Crystal record: Ta2Fe2O6F (Imma)

The starting structure is that of Ca2Nb2O6F (Fd-3m), with Ca replaced by Fe, and Nb replaced by Ta.

VASP relaxed the atoms and the lattice in PBE+U, with PBE PAW potentials (O, F, Fe_pv, Ta_pv), a 520 eV cutoff, Gaussian smearing of 0.05 eV, U = 5.3 eV on Fe d and 4×4×4 k-points along the computed cell's own vectors. r2SCAN was run once at that geometry, with no U, from the same starting spins. The spins are collinear and spin–orbit coupling is left out, so no moment has an orbital part. An atom's moment is the part within a sphere round it, so the atoms' moments needn't add up to the cell's. In a test, such moments on V to Ni lay typically 0.2 to 0.4 μB from measured ordered moments. In a test, a search of spin orders like the one below ended with antiparallel spins for three in four known antiferromagnets, and with parallel ones for seven in eight ferromagnets.

Computing times, on virtual CPUs of a shared Intel Xeon server
Method | k-points | Work | Runs | Total CPU time
PBE+U (VASP) | 4×4×4 | 1 cell of 22 atoms, relaxed | 18 | 26 h
r2SCAN (VASP) | 4×4×4 | 1 cell of 22 atoms, fixed geometry | 1 | 1.8 h
A total includes any relaxation, mostly from another method's geometry, and further runs for band edges, spin states, other properties or references, whose cells and meshes can differ.

A machine-learned potential finds that the relaxed structure, once disturbed, distorts and gains about 64 meV per atom or more. In a metal, r2SCAN tends to overstate moments. The PBE+U formation energy is against the pure elements, each relaxed by the same method but with no U on Fe. It includes the fitted corrections of Wang et al. (2021) that the Materials Project uses: −0.687 eV for each O, −0.462 eV for each F and −2.256 eV for each Fe. In a test on known compounds, such values lay typically 0.05 eV per atom from measured enthalpies, and over 0.18 in one case of ten. It doesn't show whether the crystal is stable against other compounds.

The crystal is orthorhombic, Imma (No. 74), with a = 7.136 Å, b = 7.213 Å, c = 10.169 Å. These and the sites are of the conventional cell, and the computed one has 22 atoms.

Element | Site | Position | Spin moment in PBE+U (μB) | Spin moment in r2SCAN (μB)
O | 4e | 0, 1/4, 0.1531 | 0.02 | −0.04
O | 16j | 0.2852, 0.0327, 0.1264 | 0.00 | 0.00
O | 4e | 0, 1/4, 0.5838 | −0.02 | 0.04
F | 4e | 0, 3/4, 0.1303 | 0.00 | 0.01
Fe | 4a | 0, 0, 0 | 3.79 | −3.62
Fe | 4d | 1/4, 1/4, 3/4 | −3.78 | 3.66
Ta | 4b | 0, 0, 1/2 | −0.01 | 0.02
Ta | 4c | 1/4, 1/4, 1/4 | 0.01 | −0.03

Net spin moment of the 22-atom cell: PBE+U gives 0.01 μB, r2SCAN gives 0.07 μB
Formation energy: PBE+U gives −2.553 eV/atom
Volume: PBE+U gives 11.90 Å³ per atom

In PBE+U the state given has antiparallel spins that cancel, and no gap or one of under 0.1 eV. Its spins started with sizes of 5 μB on Fe. The crystal was first relaxed from a start with parallel spins, and two other patterns of signs were then tried at that geometry. The lower lay 338 meV per atom of Fe below the first state, so it was relaxed in its turn and is the one given. The first had parallel spins, with a net moment of 14.03 μB for this cell. An order that wasn't tried may lie lower. The relaxation kept the symmetry of the atoms and their starting spins. Any distortions of under 0.02 Å were then averaged out. The crystal started in the space group Fd-3m and ended in Imma. That change may belong to this one state at 0 K, and need not be seen in a sample.